Relaxed structures: K2PtI6

In K2PtI6, every I atom was replaced by Cl or Br. Each began in the structure of K2PtI6, and the atoms and the lattice relaxed within its symmetry.

K2PtI6 (P4/mnc), relaxed in PBEsol (VASP):
{"group": "P4/mnc", "cell": {"a": 7.417, "c": 11.882}, "sites": [["I", "4e", 0, 0, 0.2248], ["I", "8h", 0.1958, 0.3034, 0.5], ["K", "4d", 0, 0.5, 0.25], ["Pt", "2a", 0, 0, 0]]}

K2PtI6 (P4/mnc), relaxed in rSCAN (VASP):
{"group": "P4/mnc", "cell": {"a": 7.658, "c": 11.934}, "sites": [["I", "4e", 0, 0, 0.226], ["I", "8h", 0.1932, 0.2955, 0], ["K", "4d", 0, 0.5, 0.25], ["Pt", "2a", 0, 0, 0]]}

K2PtCl6 (P4/mnc), relaxed in PBEsol (VASP):
{"group": "P4/mnc", "cell": {"a": 6.82, "c": 9.868}, "sites": [["Cl", "4e", 0, 0, 0.2348], ["Cl", "8h", 0.2137, 0.2643, 0], ["K", "4d", 0, 0.5, 0.25], ["Pt", "2a", 0, 0, 0]]}

K2PtCl6 (P4/mnc), relaxed in rSCAN (VASP):
{"group": "P4/mnc", "cell": {"a": 6.858, "c": 9.893}, "sites": [["Cl", "4e", 0, 0, 0.2355], ["Cl", "8h", 0.2154, 0.2625, 0], ["K", "4d", 0, 0.5, 0.25], ["Pt", "2a", 0, 0, 0]]}

K2PtBr6 (P4/mnc), relaxed in PBEsol (VASP):
{"group": "P4/mnc", "cell": {"a": 7.048, "c": 10.735}, "sites": [["Br", "4e", 0, 0, 0.2304], ["Br", "8h", 0.2019, 0.2874, 0], ["K", "4d", 0, 0.5, 0.25], ["Pt", "2a", 0, 0, 0]]}

K2PtBr6 (P4/mnc), relaxed in rSCAN (VASP):
{"group": "P4/mnc", "cell": {"a": 7.167, "c": 10.76}, "sites": [["Br", "4e", 0, 0, 0.2312], ["Br", "8h", 0.2011, 0.283, 0], ["K", "4d", 0, 0.5, 0.25], ["Pt", "2a", 0, 0, 0]]}
